KAlZr2O6 (Pmmm)

This crystal was built from LiAlTi2O6 (Pmm2; itself made from PbTiO3 by substitution) by replacing Ti by Zr, then replacing Li by K.

VASP relaxed the cell in r2SCAN, with PBE PAW potentials (O, Al, K_sv, Zr_sv), a 520 eV cutoff, Gaussian smearing of 0.02 eV. That geometry also served for the hybrid HSE06@PBE (GPAW). A copy was also relaxed with PBEsol (VASP).

Computing times, on virtual CPUs of a shared Intel Xeon server
Method | k-points | One run
r2SCAN (VASP) | 8×3×7 | not given
PBEsol (VASP) | 8×3×7 | not given
rSCAN (Quantum ESPRESSO) | 8×3×7 | 4.1 min on 8 CPUs
HSE06@PBE (GPAW) | 5×2×4 | not given
One run is the wall time to compute the 10-atom cell from scratch, at fixed geometry with those k-points, plus any analysis of its bands, orbitals and charges, which differs between methods.

An atom moved by 1.2 Å as the cell relaxed, so its bonds may not be those that it was built with.

data_KAlZr2O6
_symmetry_space_group_name_H-M 'Pmmm'
_symmetry_Int_Tables_number 47
_cell_length_a 3.947
_cell_length_b 4.104
_cell_length_c 8.859
_cell_angle_alpha 90
_cell_angle_beta 90
_cell_angle_gamma 90
loop_
_atom_site_label
_atom_site_fract_x
_atom_site_fract_y
_atom_site_fract_z
K1 0 0.5 0.5
O1 0.5 0 0
O2 0 0 0.196
O3 0.5 0.5 0.2758
O4 0.5 0 0.5
Al1 0 0 0
Zr1 0.5 0 0.2691

K has 8 O at 2.80 to 2.85 Å; Zr has 6 O at 2.05 to 2.38 Å; Al has 4 O at 1.74 to 1.97 Å.

Property | r2SCAN | HSE06@PBE | PBEsol
Band gap (eV) | 2.68 | 3.80 | 2.14
Formation energy (eV/atom) | −3.113 | n/a | −2.901
Volume per atom (Å³) | 14.35 | n/a | 14.25
Harmonic-mean electron mass (m_e) | 0.647 | n/a | 0.611

In r2SCAN the gap is indirect; the valence edge is mainly O p.

At 0 K, the machine-learned potential SevenNet-l3i5+D3(BJ) finds it unstable, with imaginary vibration in a supercell of 40 atoms (down to 50i cm⁻¹).